Tetragonal LaNi2SnGe from first principles

The starting structure is that of LaNi2Sn2 (I4/mmm), with half of the Sn replaced by Ge in one ordered arrangement.

Method
Our DFT code relaxed the cell in PBE, with our DFT code's soft PAW datasets, plane waves to 420 eV, Gaussian smearing of 0.1 eV. A copy was also relaxed with the machine-learned potential PET-OMat-S.

Computing times, on virtual CPUs of a shared Intel Xeon (Granite Rapids) server
Method | k-points | One run
PBE (our DFT code) | 9×9×9 | 96 s on 1 CPU
r2SCAN (VASP) | 9×9×9 | not given
PET-OMat-S | n/a | under 1 s on 1 CPU
One run is the wall time to compute the 5-atom cell from scratch, at fixed geometry with those k-points, plus any analysis of its bands, orbitals and charges, which differs between methods.

A machine-learned potential finds that this structure, once disturbed, distorts and gains at least 11 meV per atom. The density of states is a broadened average over interpolated bands, and can be 20% or more from the value at the Fermi level itself. The properties listed below are for a state with no moment on Ni. The k-mesh alone can make changes of about 3% in the density of states, so its trend here is hardly resolved.

Structure
The crystal is tetragonal (I4mm). Its primitive cell in POSCAR format:
LaNi2SnGe
1.0
0 -4.3415 0
-4.3415 0 0
2.1708 -2.1708 -5.1433
Ni Ge Sn La
2 1 1 1
Direct
0.2605 0.2395 0.4789
0.7605 0.7395 0.4789
0.357 0.643 0.286
0.6308 0.3692 0.7383
0.9911 0.0089 0.0178

Stability
At 0 K, PET-OMat-S finds it unstable, with imaginary vibration at the zone centre (down to 25i cm⁻¹).

Properties
Property | Method and value
Formation energy (eV/atom) | PBE gives −0.591, PET-OMat-S gives −0.594
Volume per atom (Å³) | PBE gives 19.39, PET-OMat-S gives 19.28
Density of states at E_F (states/eV per atom) | PBE gives 0.79

It has no band gap in PBE.